GaSnSb (P-3m1)

GaSnSb was modelled from GaGeSb (P-3m1) by replacing Ge by Sn.

Structure relaxed by r2SCAN in our DFT code. Relaxed separately: PBEsol (our DFT code), the machine-learned potential SevenNet-l3i5 and MS1 (VASP).

Computing times, on virtual CPUs of a shared AMD EPYC server
Method | k-points | One run
r2SCAN (our DFT code) | 10×10×4 | 59 s on 1 CPU
r2SCAN (VASP) | 10×10×4 | not given
PBEsol (our DFT code) | 10×10×4 | 33 s on 1 CPU
r2SCAN+SOC (our DFT code) | 10×10×4 | 52 s on 2 CPUs
MS1 (VASP) | 10×10×4 | not given
HSE06 (our DFT code) | 8×8×3 | 38 s on 4 CPUs
SevenNet-l3i5 | n/a | under 1 s on 1 CPU
One run is the wall time to compute the 6-atom cell from scratch, at fixed geometry with those k-points, plus any analysis of its bands, orbitals and charges, which differs between methods.

The hardness isn't simulated, but is estimated as 0.151 times the shear modulus, by Teter's empirical rule. In tests on known covalent crystals, that was typically within 20% of the measured hardness, and at times 50% off. It leaves out the hardening of real samples by alloying, dopants and other defects. MS1 is a meta-GGA “made simple”, with one fitted parameter. The density of states is a broadened average over interpolated bands, and can be 20% or more from the value at the Fermi level itself. A review of the runs doubts the band gap from r2SCAN+SOC (our DFT code), as the k-points may have missed a band edge, or a crossing of bands.

The crystal is trigonal (P-3m1). Its primitive cell in extended XYZ format, in Å:
6
Lattice="4.463 0 0 -2.2315 3.8651 0 0 0 10.8873" pbc="T T T"
Ga 0 0 1.234
Ga 0 0 9.654
Sn 0 2.577 4.935
Sn 2.232 1.288 5.953
Sb 0 2.577 2.109
Sb 2.232 1.288 8.779

At 0 K, r2SCAN finds no imaginary vibration at the zone centre.

Property | Method and value
Formation energy (eV/atom) | r2SCAN gives −0.087, PBEsol gives −0.019, SevenNet-l3i5 gives −0.040, MS1 gives −0.031
Volume per atom (Å³) | r2SCAN gives 31.30, PBEsol gives 30.93, SevenNet-l3i5 gives 32.02, MS1 gives 31.30
Bulk modulus (GPa) | PBEsol gives 46, SevenNet-l3i5 gives 30
Vickers hardness estimate (GPa) | PBEsol gives 3.6, SevenNet-l3i5 gives 1.5
Density of states at E_F (states/eV per atom) | r2SCAN gives 0.02, PBEsol gives 0.05, MS1 gives 0.03
Shear modulus (GPa) | PBEsol gives 24, SevenNet-l3i5 gives 10
Debye temperature from elasticity (K) | PBEsol gives 219, SevenNet-l3i5 gives 145

It has no band gap in r2SCAN.